Relaxed structures: ZrNi4In

In ZrNi4In, one Ni atom in 16 was replaced by Co, Pd or Au. All runs used one cell of 24 atoms, in which the atoms and the lattice relaxed.

ZrNi4In (F-43m), relaxed in r2SCAN (our DFT code):
{"group": "F-43m", "cell": {"a": 6.861}, "sites": [["In", "4c", 0.25, 0.25, 0.25], ["Ni", "16e", 0.1248, 0.1248, 0.6248], ["Zr", "4a", 0, 0, 0]]}

ZrNi4In (F-43m), relaxed in SOGGA (VASP):
{"group": "F-43m", "cell": {"a": 6.811}, "sites": [["In", "4c", 0.25, 0.25, 0.25], ["Ni", "16e", 0.1249, 0.1249, 0.6249], ["Zr", "4a", 0, 0, 0]]}

ZrNi4In (F-43m), relaxed in r2SCAN+rVV10 (our DFT code):
{"group": "F-43m", "cell": {"a": 6.838}, "sites": [["In", "4c", 0.25, 0.25, 0.25], ["Ni", "16e", 0.1248, 0.1248, 0.6248], ["Zr", "4a", 0, 0, 0]]}

Co substituting for Ni in ZrNi4In (F-43m), 1 in 16, relaxed in r2SCAN (our DFT code):
{"group": "R3m", "cell": {"a": 9.688, "c": 11.902}, "sites": [["Co", "3a", 0, 0, 0.3756], ["In", "3a", 0, 0, 0.7492], ["In", "9b", 0.1668, 0.3335, 0.0834], ["Ni", "9b", 0, 0.5, 0.3752], ["Ni", "9b", 0.0831, 0.1661, 0.5408], ["Ni", "9b", 0.1666, 0.0833, 0.2089], ["Ni", "18c", 0.0003, 0.2502, 0.8748], ["Zr", "3a", 0, 0, 0.9999], ["Zr", "9b", 0.001, 0.5005, 0.0005]]}

Co substituting for Ni in ZrNi4In (F-43m), 1 in 16, relaxed in PBEsol (our DFT code):
{"group": "R3m", "cell": {"a": 9.646, "c": 11.843}, "sites": [["Co", "3a", 0, 0, 0.3755], ["In", "3a", 0, 0, 0.7493], ["In", "9b", 0.1668, 0.3335, 0.0834], ["Ni", "9b", 0, 0.5, 0.3751], ["Ni", "9b", 0.0831, 0.1662, 0.5408], ["Ni", "9b", 0.1665, 0.0833, 0.2089], ["Ni", "18c", 0.0002, 0.2502, 0.8749], ["Zr", "3a", 0, 0, 0], ["Zr", "9b", 0.0008, 0.5004, 0.0005]]}

Co substituting for Ni in ZrNi4In (F-43m), 1 in 16, relaxed in SOGGA (VASP):
{"group": "R3m", "cell": {"a": 9.619, "c": 11.807}, "sites": [["Co", "3a", 0, 0, 0.3754], ["In", "3a", 0, 0, 0.7494], ["In", "9b", 0.1668, 0.3335, 0.0833], ["Ni", "9b", 0.0001, 0.5, 0.3751], ["Ni", "9b", 0.0831, 0.1662, 0.5408], ["Ni", "9b", 0.1665, 0.0833, 0.2089], ["Ni", "18c", 0.0002, 0.2502, 0.8749], ["Zr", "3a", 0, 0, 0], ["Zr", "9b", 0.0007, 0.5004, 0.0004]]}

Co substituting for Ni in ZrNi4In (F-43m), 1 in 16, relaxed in r2SCAN+rVV10 (our DFT code):
{"group": "R3m", "cell": {"a": 9.655, "c": 11.861}, "sites": [["Co", "3a", 0, 0, 0.3756], ["In", "3a", 0, 0, 0.7493], ["In", "9b", 0.1668, 0.3335, 0.0834], ["Ni", "9b", 0, 0.5, 0.3752], ["Ni", "9b", 0.083, 0.1661, 0.5408], ["Ni", "9b", 0.1667, 0.0833, 0.2089], ["Ni", "18c", 0.0003, 0.2502, 0.8748], ["Zr", "3a", 0, 0, 0], ["Zr", "9b", 0.0009, 0.5004, 0.0004]]}

Pd substituting for Ni in ZrNi4In (F-43m), 1 in 16, relaxed in r2SCAN (our DFT code):
{"group": "R3m", "cell": {"a": 9.727, "c": 12.033}, "sites": [["In", "3a", 0, 0, 0.7527], ["In", "9b", 0.0029, 0.5014, 0.7504], ["Ni", "9b", 0.0838, 0.1676, 0.5481], ["Ni", "9b", 0.167, 0.3341, 0.7082], ["Ni", "9b", 0.1679, 0.0839, 0.2023], ["Ni", "18c", 0.0003, 0.2503, 0.8747], ["Pd", "3a", 0, 0, 0.3758], ["Zr", "3a", 0, 0, 0.9983], ["Zr", "9b", 0.1684, 0.3367, 0.3326]]}

Pd substituting for Ni in ZrNi4In (F-43m), 1 in 16, relaxed in PBEsol (our DFT code):
{"group": "R3m", "cell": {"a": 9.681, "c": 11.975}, "sites": [["In", "3a", 0, 0, 0.7525], ["In", "9b", 0.0027, 0.5014, 0.7504], ["Ni", "9b", 0.0838, 0.1677, 0.5478], ["Ni", "9b", 0.167, 0.3341, 0.7082], ["Ni", "9b", 0.1678, 0.0839, 0.2025], ["Ni", "18c", 0.0002, 0.2502, 0.8747], ["Pd", "3a", 0, 0, 0.3758], ["Zr", "3a", 0, 0, 0.9984], ["Zr", "9b", 0.1683, 0.3365, 0.3327]]}

Pd substituting for Ni in ZrNi4In (F-43m), 1 in 16, relaxed in SOGGA (VASP):
{"group": "R3m", "cell": {"a": 9.655, "c": 11.936}, "sites": [["In", "3a", 0, 0, 0.7522], ["In", "9b", 0.0027, 0.5014, 0.7504], ["Ni", "9b", 0.0839, 0.1677, 0.5475], ["Ni", "9b", 0.1669, 0.3338, 0.7082], ["Ni", "9b", 0.1678, 0.0839, 0.2027], ["Ni", "18c", 0.0002, 0.2501, 0.8748], ["Pd", "3a", 0, 0, 0.3757], ["Zr", "3a", 0, 0, 0.9984], ["Zr", "9b", 0.1682, 0.3363, 0.3328]]}

Pd substituting for Ni in ZrNi4In (F-43m), 1 in 16, relaxed in r2SCAN+rVV10 (our DFT code):
{"group": "R3m", "cell": {"a": 9.694, "c": 11.99}, "sites": [["In", "3a", 0, 0, 0.7526], ["In", "9b", 0.0029, 0.5014, 0.7504], ["Ni", "9b", 0.0838, 0.1676, 0.5479], ["Ni", "9b", 0.167, 0.334, 0.7083], ["Ni", "9b", 0.1679, 0.084, 0.2024], ["Ni", "18c", 0.0003, 0.2503, 0.8747], ["Pd", "3a", 0, 0, 0.3758], ["Zr", "3a", 0, 0, 0.9983], ["Zr", "9b", 0.1683, 0.3366, 0.3327]]}

Au substituting for Ni in ZrNi4In (F-43m), 1 in 16, relaxed in r2SCAN (our DFT code):
{"group": "R3m", "cell": {"a": 9.766, "c": 12.047}, "sites": [["Au", "3a", 0, 0, 0.3753], ["In", "3a", 0, 0, 0.753], ["In", "9b", 0.0065, 0.5033, 0.7507], ["Ni", "9b", 0.0842, 0.1684, 0.5493], ["Ni", "9b", 0.1671, 0.3342, 0.7082], ["Ni", "9b", 0.1686, 0.0843, 0.2012], ["Ni", "18c", 0.0002, 0.25, 0.8746], ["Zr", "3a", 0, 0, 0.9972], ["Zr", "9b", 0.17, 0.3399, 0.3328]]}

Au substituting for Ni in ZrNi4In (F-43m), 1 in 16, relaxed in PBEsol (our DFT code):
{"group": "R3m", "cell": {"a": 9.719, "c": 11.989}, "sites": [["Au", "3a", 0, 0, 0.3753], ["In", "3a", 0, 0, 0.7529], ["In", "9b", 0.0064, 0.5032, 0.7506], ["Ni", "9b", 0.0842, 0.1685, 0.5491], ["Ni", "9b", 0.1671, 0.3342, 0.7081], ["Ni", "9b", 0.1686, 0.0843, 0.2014], ["Ni", "18c", 0.0002, 0.2499, 0.8747], ["Zr", "3a", 0, 0, 0.9974], ["Zr", "9b", 0.1698, 0.3397, 0.3329]]}

Au substituting for Ni in ZrNi4In (F-43m), 1 in 16, relaxed in SOGGA (VASP):
{"group": "R3m", "cell": {"a": 9.692, "c": 11.951}, "sites": [["Au", "3a", 0, 0, 0.3753], ["In", "3a", 0, 0, 0.7525], ["In", "9b", 0.0062, 0.5031, 0.7506], ["Ni", "9b", 0.0843, 0.1685, 0.5487], ["Ni", "9b", 0.167, 0.334, 0.7082], ["Ni", "9b", 0.1686, 0.0843, 0.2017], ["Ni", "18c", 0.0002, 0.2499, 0.8747], ["Zr", "3a", 0, 0, 0.9974], ["Zr", "9b", 0.1696, 0.3393, 0.333]]}

Au substituting for Ni in ZrNi4In (F-43m), 1 in 16, relaxed in r2SCAN+rVV10 (our DFT code):
{"group": "R3m", "cell": {"a": 9.732, "c": 12.004}, "sites": [["Au", "3a", 0, 0, 0.3753], ["In", "3a", 0, 0, 0.7529], ["In", "9b", 0.0065, 0.5032, 0.7507], ["Ni", "9b", 0.0842, 0.1684, 0.5491], ["Ni", "9b", 0.1671, 0.3342, 0.7082], ["Ni", "9b", 0.1687, 0.0843, 0.2013], ["Ni", "18c", 0.0003, 0.25, 0.8747], ["Zr", "3a", 0, 0, 0.9972], ["Zr", "9b", 0.1699, 0.3398, 0.3329]]}
